Computed properties of MoSbF6 (P-3)

This crystal was built from MoBiF6 (R-3) by replacing Bi by Sb, then rearranging the Mo and Sb atoms into a pattern of space group P-3.

VASP relaxed the cell in PBEsol, with PBE PAW potentials (F, Mo_sv, Sb), a 520 eV cutoff, Gaussian smearing of 0.02 eV. That geometry also served for the hybrid HSE06 (VASP).

Computing times, on virtual CPUs of a shared Intel Xeon server
Method | k-points | One run
PBEsol (VASP) | 5×5×2 | 4.3 min on 12 CPUs
r2SCAN (VASP) | 5×5×2 | 8.7 min on 12 CPUs
TASK (VASP) | 5×5×2 | 7.4 min on 12 CPUs
r2SCANh (VASP) | 3×3×1 | 34 min on 16 CPUs
HSE06 (VASP) | 3×3×1 | 12 min on 16 CPUs
One run is the wall time to compute the 24-atom cell from scratch, at fixed geometry with those k-points, plus any analysis of its bands, orbitals and charges, which differs between methods.

A machine-learned potential finds that this structure, once disturbed, distorts and gains at least 18 meV per atom. Spin-orbit coupling is left out of the properties listed below, though the crystal holds Sb. Bulk MoSbF6 (P-3 order) was computed with parallel spins. At its relaxed geometry under PBEsol, one antiparallel start ends about 235 meV per magnetic atom lower, so the moment, gap and stability given are not the ground state's.

data_MoSbF6
_symmetry_space_group_name_H-M 'P-3'
_symmetry_Int_Tables_number 147
_cell_length_a 5.543
_cell_length_b 5.543
_cell_length_c 14.692
_cell_angle_alpha 90
_cell_angle_beta 90
_cell_angle_gamma 120
loop_
_atom_site_label
_atom_site_fract_x
_atom_site_fract_y
_atom_site_fract_z
F1 0.0208 0.6313 0.2683
F2 0.0489 0.3312 0.4248
F3 0.339 0.0586 0.0908
Mo1 0.3333 0.6667 0.3504
Sb1 0 0 0
Sb2 0.6667 0.3333 0.184
Mo2 0 0 0.5

Band gap (eV): PBEsol gives 0.63, HSE06 gives 2.97
Formation energy (eV/atom): PBEsol gives −2.186
Spin moment per atom (μB): PBEsol gives 0.29, HSE06 gives 0.29
Volume per atom (Å³): PBEsol gives 16.29

In PBEsol the valence edge is mainly Mo d; the conduction edge is mainly Mo d. In Quantum ESPRESSO, PBEsol converged to another spin state. The machine-learned potential PET-OMat-S disagrees on the volume per atom, giving 18.25 Å³. PBEsol+DMFT in the program w2dynamics has no result, as its moments came out too far above those with which the cell was relaxed.

At 0 K, the machine-learned potential PET-OMat-S finds it unstable, with imaginary vibration at the zone centre (down to 142i cm⁻¹). In PBEsol another ordering, of space group R-3, lies 24 meV/atom lower.